Relaxed structures: Hf2NiP

Films of Hf2NiP with (010) faces were cut to different thicknesses. Each has the bulk's composition, and bare surfaces. The in-plane lattice was held at the bulk's, and all atoms relaxed.

Hf2NiP (P21/m), relaxed in PBEsol:
{"group": "P2_1/m", "cell": {"a": 5.132, "b": 3.563, "c": 7.342, "beta": 109.84}, "sites": [["Hf", "2e", 0.2161, 0.75, 0.4242], ["Hf", "2e", 0.2779, 0.25, 0.0712], ["Ni", "2e", 0.146, 0.75, 0.7912], ["P", "2e", 0.3589, 0.25, 0.7104]]}

The (010) surface of Hf2NiP (P21/m), 3.6 Å film, relaxed in PBEsol:
8
Lattice="7.3413 -0.003 0 -1.7397 4.8281 0 0 0 14.7803" pbc="T T F"
P 1.079 3.144 6.426
Ni 5.634 0.557 6.638
Hf 2.766 1.017 6.563
Hf 5.569 3.401 6.65
Hf 0.032 1.425 8.131
Ni -0.032 4.269 8.143
Hf 2.836 3.809 8.218
P 4.523 1.682 8.355

The (010) surface of Hf2NiP (P21/m), 5.3 Å film, relaxed in PBEsol:
12
Lattice="7.3413 -0.003 0 -1.7397 4.8281 0 0 0 16.5605" pbc="T T F"
P 1.01 3.145 6.415
Ni 5.6 0.677 6.595
Hf 5.558 3.422 6.644
Hf 2.747 1.038 6.658
Hf 0.057 1.356 8.28
P 4.523 1.783 8.28
Hf 2.832 3.804 8.28
Ni 0.03 4.118 8.28
Hf 2.747 1.038 9.903
Hf 5.558 3.422 9.916
Ni 5.6 0.677 9.965
P 1.01 3.145 10.146

The (010) surface of Hf2NiP (P21/m), 7.1 Å film, relaxed in PBEsol:
16
Lattice="7.3413 -0.003 0 -1.7397 4.8281 0 0 0 18.3405" pbc="T T F"
P 1.075 3.16 6.401
Ni 5.611 0.629 6.595
Hf 5.613 3.379 6.636
Hf 2.786 1.028 6.661
Ni 0.075 4.099 8.218
Hf 0.043 1.322 8.279
P 4.58 1.747 8.319
Hf 2.877 3.775 8.314
Hf 2.724 1.051 10.026
P 1.022 3.08 10.022
Ni 5.527 0.728 10.123
Hf 5.559 3.504 10.061
Hf -0.012 1.448 11.705
Hf 2.816 3.799 11.68
Ni -0.009 4.197 11.746
P 4.527 1.667 11.94
